Monoclinic Sr2Ni2In5Sn from first principles

Sr2Ni2In5Sn was derived from SrNiSn3 (I4mm) by replacing 83.3% of the Sn by In in an ordered pattern.

r2SCAN: meta-GGA DFT, gave the structure
HSE06: hybrid DFT, relaxed for itself
PBEsol: plane-wave DFT, relaxed for itself
MACE-MPA-0: machine-learned potential, relaxed for itself

Computing times, on virtual CPUs of a shared Intel Xeon server
Method | k-points | One run
r2SCAN | 5×5×5 | 3.1 min on 2 CPUs
PBEsol | 5×5×5 | 3 min on 1 CPU
r2SCAN+rVV10 | 5×5×5 | 3.5 min on 1 CPU
HSE06 | 5×5×5 | 3.6 min on 8 CPUs
HSEsol | 5×5×5 | 4.8 min on 8 CPUs
MACE-MPA-0 | n/a | under 1 s on 1 CPU
One run is the wall time to compute the 10-atom cell from scratch, at fixed geometry with those k-points, plus any analysis of its bands, orbitals and charges, which differs between methods.

The properties listed below are for a state with no moment on Ni. HSE06 tends to make a metal's bands too wide and its moments too large, so a GGA is often nearer to measurement. The density of states is a broadened average over interpolated bands, and can be 20% or more from the value at the Fermi level itself.

data_Sr2Ni2In5Sn
_symmetry_space_group_name_H-M 'C2'
_symmetry_Int_Tables_number 5
_cell_length_a 6.603
_cell_length_b 11.175
_cell_length_c 6.605
_cell_angle_alpha 90
_cell_angle_beta 90.33
_cell_angle_gamma 90
loop_
_atom_site_label
_atom_site_fract_x
_atom_site_fract_y
_atom_site_fract_z
Ni1 0.2456 0.903 0.2424
Sr1 0.2483 0.2605 0.2398
In1 0.2525 0.1784 0.7403
Sn1 0 0.0042 0
In2 0 0.4915 0.5
In3 0 0.5012 0
In4 0 0.9953 0.5

Property | r2SCAN | HSE06 | PBEsol | MACE-MPA-0
Formation energy (eV/atom) | −0.407 | −0.383 | −0.369 | −0.343
Volume per atom (Å³) | 24.37 | 24.47 | 23.74 | 25.18
Bulk modulus (GPa) | n/a | n/a | 60 | 48
Density of states within 0.4 eV of E_F (states/eV per atom) | 0.48 | 0.40 | 0.51 | n/a
Shear modulus (GPa) | n/a | n/a | 23 | 20
Debye temperature from elasticity (K) | n/a | n/a | 212 | 197

It has no band gap in r2SCAN, and the states at the Fermi level are mainly In p and Ni d. It has none in HSE06 or HSEsol either.

At 0 K, r2SCAN finds no imaginary vibration at the zone centre.